Relaxed structures: Rb2NbSeCl5

One point defect at a time was put into Rb2NbSeCl5: Rb vacancy; Nb vacancy. The perfect cell has 36 atoms. Its lattice was held, and the atoms relaxed.

A neutral Rb vacancy in Rb2NbSeCl5 (I4mm), 36-atom cell, relaxed in r2SCAN (VASP):
{"group": "Fmm2", "cell": {"a": 14.282, "b": 14.282, "c": 20.622}, "sites": [["Cl", "8c", 0, 0.2458, 0.2588], ["Cl", "8d", 0.2393, 0, 0.5112], ["Cl", "16e", 0.1177, 0.1311, 0.3755], ["Cl", "16e", 0.1203, 0.1327, 0.8709], ["Cl", "16e", 0.1286, 0.119, 0.6267], ["Cl", "16e", 0.1343, 0.1193, 0.123], ["Nb", "8c", 0, 0.247, 0.8846], ["Nb", "8d", 0.2499, 0, 0.1337], ["Rb", "4a", 0, 0, 0.2491], ["Rb", "4a", 0, 0, 0.5012], ["Rb", "4a", 0, 0, 0.7512], ["Rb", "8b", 0.25, 0.25, 0.2496], ["Rb", "8b", 0.25, 0.25, 0.4997], ["Se", "8c", 0, 0.2434, 0.9984], ["Se", "8d", 0.25, 0, 0.2487]]}

A neutral Rb vacancy in Rb2NbSeCl5 (I4mm), 36-atom cell, relaxed in PBEsol (VASP):
{"group": "Fmm2", "cell": {"a": 14.116, "b": 14.116, "c": 20.356}, "sites": [["Cl", "8c", 0, 0.2456, 0.2586], ["Cl", "8d", 0.2384, 0, 0.511], ["Cl", "16e", 0.1184, 0.1302, 0.3752], ["Cl", "16e", 0.121, 0.1321, 0.8709], ["Cl", "16e", 0.128, 0.1197, 0.6268], ["Cl", "16e", 0.1335, 0.1199, 0.1225], ["Nb", "8c", 0, 0.2472, 0.8845], ["Nb", "8d", 0.2499, 0, 0.1337], ["Rb", "4a", 0, 0, 0.2488], ["Rb", "4a", 0, 0, 0.5011], ["Rb", "4a", 0, 0, 0.7509], ["Rb", "8b", 0.25, 0.25, 0.2491], ["Rb", "8b", 0.25, 0.25, 0.4992], ["Se", "8c", 0, 0.2441, 0], ["Se", "8d", 0.2499, 0, 0.7503]]}

A neutral Nb vacancy in Rb2NbSeCl5 (I4mm), 36-atom cell, spin-polarized, relaxed in r2SCAN (VASP):
{"group": "I4mm", "cell": {"a": 10.099, "c": 20.622}, "sites": [["Cl", "2a", 0, 0, 0.2527], ["Cl", "2a", 0, 0, 0.7622], ["Cl", "4b", 0, 0.5, 0.0116], ["Cl", "8d", 0, 0.2379, 0.8761], ["Cl", "8d", 0, 0.2384, 0.3866], ["Cl", "8d", 0, 0.2613, 0.6243], ["Cl", "8d", 0, 0.2625, 0.1251], ["Nb", "2a", 0, 0, 0.8881], ["Nb", "4b", 0, 0.5, 0.137], ["Rb", "8c", 0.247, 0.247, 0.2563], ["Rb", "8c", 0.2498, 0.2498, 0.0022], ["Se", "2a", 0, 0, 0.001], ["Se", "2a", 0, 0, 0.3856], ["Se", "4b", 0, 0.5, 0.2501]]}

A neutral Nb vacancy in Rb2NbSeCl5 (I4mm), 36-atom cell, spin-polarized, relaxed in PBEsol (VASP):
{"group": "I4mm", "cell": {"a": 9.982, "c": 20.356}, "sites": [["Cl", "2a", 0, 0, 0.2512], ["Cl", "2a", 0, 0, 0.7621], ["Cl", "4b", 0, 0.5, 0.0115], ["Cl", "8d", 0, 0.2393, 0.8758], ["Cl", "8d", 0, 0.24, 0.3867], ["Cl", "8d", 0, 0.2601, 0.6243], ["Cl", "8d", 0, 0.2612, 0.1251], ["Nb", "2a", 0, 0, 0.8878], ["Nb", "4b", 0, 0.5, 0.1371], ["Rb", "8c", 0.2464, 0.2464, 0.2559], ["Rb", "8c", 0.2491, 0.2491, 0.002], ["Se", "2a", 0, 0, 0.0026], ["Se", "2a", 0, 0, 0.3851], ["Se", "4b", 0, 0.5, 0.252]]}
